Crystal record: Cd2Hg3STe4 (R3m)

The starting structure is that of HgTe (F-43m), with 2/5 of the Hg replaced by Cd and 1/5 of the Te replaced by S in one ordered arrangement.

How was it computed?
Structure relaxed by r2SCAN in our DFT code. Also run on that structure: the hybrid HSE06 (VASP). Relaxed separately: PBEsol (our DFT code).

Computing times, on virtual CPUs of a shared AMD EPYC server
Method | k-points | One run
r2SCAN (our DFT code) | 6×6×6 | 2.2 min on 1 CPU
r2SCAN (VASP) | 6×6×6 | not given
PBEsol (our DFT code) | 6×6×6 | 94 s on 1 CPU
r2SCAN+rVV10 (VASP) | 6×6×6 | not given
HSE06 (VASP) | 3×3×3 | not given
r2SCAN0 (VASP) | 3×3×3 | not given
One run is the wall time to compute the 10-atom cell from scratch, at fixed geometry with those k-points, plus any analysis of its bands, orbitals and charges, which differs between methods.

Spin-orbit coupling is left out of the properties listed below, though the crystal holds Hg and Te. The formation energy's elemental references include the S8 molecule.

What does the calculation predict?
Property | Method and value
Band gap (eV) | r2SCAN gives 0.00, HSE06 gives 0.18, PBEsol gives 0.00
Formation energy (eV/atom) | r2SCAN gives −0.362, PBEsol gives −0.259
Volume per atom (Å³) | r2SCAN gives 33.31, PBEsol gives 32.37
Bulk modulus (GPa) | PBEsol gives 44

It has no band gap in r2SCAN. r2SCAN0 typically makes a semiconductor's gap 0.7 eV too wide. The hybrid r2SCAN0 in the program VASP disagrees on the band gap, giving 0.97 eV.

What is known of its stability?
At 0 K, r2SCAN finds no imaginary vibration at the zone centre.

Where are the atoms?
{"space_group": "R3m (No. 160, hexagonal axes)", "abc_angstrom": [4.553, 4.553, 55.656], "angles": [90, 90, 120], "sites": [["S", "3a", 0, 0, 0.8508], ["Cd", "3a", 0, 0, 0.805], ["Cd", "3a", 0, 0, 0.1949], ["Te", "3a", 0, 0, 0.0509], ["Te", "3a", 0, 0, 0.4536], ["Te", "3a", 0, 0, 0.246], ["Te", "3a", 0, 0, 0.6484], ["Hg", "3a", 0, 0, 0.0001], ["Hg", "3a", 0, 0, 0.4027], ["Hg", "3a", 0, 0, 0.5976]]}